Relaxed structures: MgLa2Al7

In MgLa2Al7, one Al atom in 28 (site 2 of 5) was replaced by Si or Pb. All runs used one cell of 40 atoms, in which the atoms and the lattice relaxed.

Si substituting for Al (site 2 of 5) in MgLa2Al7 (P-4m2), 1 in 28, relaxed in r2SCAN:
{"group": "I-4m2", "cell": {"a": 8.809, "c": 22.454}, "sites": [["Al", "2a", 0, 0, 0], ["Al", "2b", 0, 0, 0.5], ["Al", "2d", 0, 0.5, 0.75], ["Al", "4e", 0, 0, 0.2511], ["Al", "4f", 0, 0.5, 0.0009], ["Al", "8h", 0.2445, 0.2555, 0.75], ["Al", "8i", 0, 0.2503, 0.0728], ["Al", "8i", 0, 0.2505, 0.5699], ["Al", "8i", 0, 0.251, 0.6827], ["Al", "8i", 0, 0.2529, 0.1874], ["La", "8i", 0, 0.2482, 0.8705], ["La", "8i", 0, 0.25, 0.3698], ["Mg", "8g", 0.2478, 0.2478, 0], ["Si", "2c", 0, 0.5, 0.25]]}

Si substituting for Al (site 2 of 5) in MgLa2Al7 (P-4m2), 1 in 28, relaxed in PBEsol:
{"group": "I-4m2", "cell": {"a": 8.669, "c": 22.66}, "sites": [["Al", "2a", 0, 0, 0], ["Al", "2b", 0, 0, 0.5], ["Al", "2d", 0, 0.5, 0.75], ["Al", "4e", 0, 0, 0.2509], ["Al", "4f", 0, 0.5, 0.0008], ["Al", "8h", 0.2457, 0.2543, 0.75], ["Al", "8i", 0, 0.2501, 0.0731], ["Al", "8i", 0, 0.2504, 0.5707], ["Al", "8i", 0, 0.2509, 0.6817], ["Al", "8i", 0, 0.253, 0.1856], ["La", "8i", 0, 0.2484, 0.8706], ["La", "8i", 0, 0.2505, 0.3698], ["Mg", "8g", 0.248, 0.248, 0], ["Si", "2c", 0, 0.5, 0.25]]}

Si substituting for Al (site 2 of 5) in MgLa2Al7 (P-4m2), 1 in 28, relaxed in r2SCAN+SOC:
{"group": "I-4m2", "cell": {"a": 8.807, "c": 22.458}, "sites": [["Al", "2a", 0, 0, 0], ["Al", "2b", 0, 0, 0.5], ["Al", "2d", 0, 0.5, 0.75], ["Al", "4e", 0, 0, 0.2511], ["Al", "4f", 0, 0.5, 0.0009], ["Al", "8h", 0.2445, 0.2555, 0.75], ["Al", "8i", 0, 0.2503, 0.0728], ["Al", "8i", 0, 0.2505, 0.5699], ["Al", "8i", 0, 0.251, 0.6827], ["Al", "8i", 0, 0.2529, 0.1874], ["La", "8i", 0, 0.2481, 0.8704], ["La", "8i", 0, 0.25, 0.3698], ["Mg", "8g", 0.2478, 0.2478, 0], ["Si", "2c", 0, 0.5, 0.25]]}

Si substituting for Al (site 2 of 5) in MgLa2Al7 (P-4m2), 1 in 28, relaxed in HSE06:
{"group": "I-4m2", "cell": {"a": 8.788, "c": 22.491}, "sites": [["Al", "2a", 0, 0, 0], ["Al", "2b", 0, 0, 0.5], ["Al", "2d", 0, 0.5, 0.75], ["Al", "4e", 0, 0, 0.251], ["Al", "4f", 0, 0.5, 0.0008], ["Al", "8h", 0.2451, 0.2549, 0.75], ["Al", "8i", 0, 0.2504, 0.0728], ["Al", "8i", 0, 0.2505, 0.5701], ["Al", "8i", 0, 0.251, 0.6824], ["Al", "8i", 0, 0.2529, 0.1868], ["La", "8i", 0, 0.2481, 0.8706], ["La", "8i", 0, 0.25, 0.37], ["Mg", "8g", 0.2479, 0.2479, 0], ["Si", "2c", 0, 0.5, 0.25]]}

Pb substituting for Al (site 2 of 5) in MgLa2Al7 (P-4m2), 1 in 28, relaxed in r2SCAN:
{"group": "I-4m2", "cell": {"a": 8.834, "c": 22.714}, "sites": [["Al", "2a", 0, 0, 0], ["Al", "2b", 0, 0, 0.5], ["Al", "2d", 0, 0.5, 0.75], ["Al", "4e", 0, 0, 0.254], ["Al", "4f", 0, 0.5, 0.0009], ["Al", "8h", 0.2423, 0.2577, 0.75], ["Al", "8i", 0, 0.2343, 0.1833], ["Al", "8i", 0, 0.2493, 0.0714], ["Al", "8i", 0, 0.2502, 0.5695], ["Al", "8i", 0, 0.2516, 0.6816], ["La", "8i", 0, 0.2473, 0.3728], ["La", "8i", 0, 0.2508, 0.8719], ["Mg", "8g", 0.2485, 0.2485, 0], ["Pb", "2c", 0, 0.5, 0.25]]}

Pb substituting for Al (site 2 of 5) in MgLa2Al7 (P-4m2), 1 in 28, relaxed in PBEsol:
{"group": "I-4m2", "cell": {"a": 8.697, "c": 22.901}, "sites": [["Al", "2a", 0, 0, 0], ["Al", "2b", 0, 0, 0.5], ["Al", "2d", 0, 0.5, 0.75], ["Al", "4e", 0, 0, 0.2545], ["Al", "4f", 0, 0.5, 0.0008], ["Al", "8h", 0.2424, 0.2576, 0.75], ["Al", "8i", 0, 0.2334, 0.1821], ["Al", "8i", 0, 0.2495, 0.0718], ["Al", "8i", 0, 0.2499, 0.5701], ["Al", "8i", 0, 0.2518, 0.6804], ["La", "8i", 0, 0.2483, 0.3725], ["La", "8i", 0, 0.2513, 0.8722], ["Mg", "8g", 0.2485, 0.2485, 0], ["Pb", "2c", 0, 0.5, 0.25]]}

Pb substituting for Al (site 2 of 5) in MgLa2Al7 (P-4m2), 1 in 28, relaxed in r2SCAN+SOC:
{"group": "I-4m2", "cell": {"a": 8.834, "c": 22.701}, "sites": [["Al", "2a", 0, 0, 0], ["Al", "2b", 0, 0, 0.5], ["Al", "2d", 0, 0.5, 0.75], ["Al", "4e", 0, 0, 0.2541], ["Al", "4f", 0, 0.5, 0.001], ["Al", "8h", 0.2419, 0.2581, 0.75], ["Al", "8i", 0, 0.2346, 0.1835], ["Al", "8i", 0, 0.2494, 0.0715], ["Al", "8i", 0, 0.2503, 0.5694], ["Al", "8i", 0, 0.2517, 0.6816], ["La", "8i", 0, 0.2473, 0.3726], ["La", "8i", 0, 0.2507, 0.8719], ["Mg", "8g", 0.2483, 0.2483, 0], ["Pb", "2c", 0, 0.5, 0.25]]}

Pb substituting for Al (site 2 of 5) in MgLa2Al7 (P-4m2), 1 in 28, relaxed in HSE06:
{"group": "I-4m2", "cell": {"a": 8.808, "c": 22.777}, "sites": [["Al", "2a", 0, 0, 0], ["Al", "2b", 0, 0, 0.5], ["Al", "2d", 0, 0.5, 0.75], ["Al", "4e", 0, 0, 0.2542], ["Al", "4f", 0, 0.5, 0.0009], ["Al", "8h", 0.2427, 0.2573, 0.75], ["Al", "8i", 0, 0.2338, 0.1828], ["Al", "8i", 0, 0.2492, 0.0715], ["Al", "8i", 0, 0.2501, 0.5696], ["Al", "8i", 0, 0.2514, 0.6812], ["La", "8i", 0, 0.2476, 0.3728], ["La", "8i", 0, 0.2508, 0.8722], ["Mg", "8g", 0.2484, 0.2484, 0], ["Pb", "2c", 0, 0.5, 0.25]]}
